Tetragonal CdAu2Al from first principles

CdAu2Al was derived from MgAu2Al (P4/mmm) by replacing Mg by Cd.

Method
r2SCAN: meta-GGA DFT (our DFT code), gave the structure
HSE06: hybrid DFT (our DFT code), relaxed for itself
PBEsol: plane-wave DFT (our DFT code), relaxed for itself
MACE-MPA-0: machine-learned potential, relaxed for itself

Computing times, on virtual CPUs of a shared AMD EPYC server
Method | k-points | One run
r2SCAN (our DFT code) | 9×9×12 | 37 s on 1 CPU
r2SCAN (VASP) | 9×9×12 | not given
PBEsol (our DFT code) | 9×9×12 | 25 s on 1 CPU
r2SCAN+SOC (our DFT code) | 9×9×12 | 66 s on 1 CPU
rMS-RPBEl (VASP) | 9×9×12 | not given
HSE06 (our DFT code) | 7×7×10 | 29 s on 4 CPUs
HISS+SOC (our DFT code) | 7×7×10 | 79 s on 12 CPUs
MACE-MPA-0 | n/a | under 1 s on 1 CPU
One run is the wall time to compute the 4-atom cell from scratch, at fixed geometry with those k-points, plus any analysis of its bands, orbitals and charges, which differs between methods.

The cell's proportions changed by 22% as it relaxed. A machine-learned potential finds that this structure, once disturbed, distorts and gains at least 45 meV per atom. The Fermi velocity is from interpolated bands, which at times puts it 10 to 20% too low. HSE06 tends to make a metal's bands too wide and its moments too large, so a GGA is often nearer to measurement. The density of states is a broadened average over interpolated bands, and can be 20% or more from the value at the Fermi level itself.

Structure
{"space_group": "P4/mmm (No. 123)", "abc_angstrom": [4.918, 4.918, 2.921], "angles": [90, 90, 90], "sites": [["Cd", "1a", 0, 0, 0], ["Al", "1c", 0.5, 0.5, 0], ["Au", "2e", 0, 0.5, 0.5]]}

Properties
Property | r2SCAN | HSE06 | PBEsol | MACE-MPA-0
Formation energy (eV/atom) | −0.204 | −0.212 | −0.225 | −0.200
Volume per atom (Å³) | 17.66 | 17.74 | 17.31 | 18.06
Bulk modulus (GPa) | n/a | 110 | 122 | 101
Density of states at E_F (states/eV per atom) | 0.25 | 0.23 | 0.26 | n/a
Shear modulus (GPa) | n/a | 18 | 20 | 11
Debye temperature from elasticity (K) | n/a | 156 | 164 | 121
Highest phonon at Γ (cm⁻¹) | n/a | 167 | 172 | 166
Mean Fermi velocity (10⁵ m/s) | 12.3 | 13.0 | 11.8 | n/a

It has no band gap in r2SCAN. It has none in HSE06 or HISS+SOC either. Local-orbital AM05 in the program SIESTA has no result, as it relaxes the crystal to another structure.

Stability
At 0 K, PBEsol finds it unstable, with imaginary vibration at the zone centre (down to 36i cm⁻¹).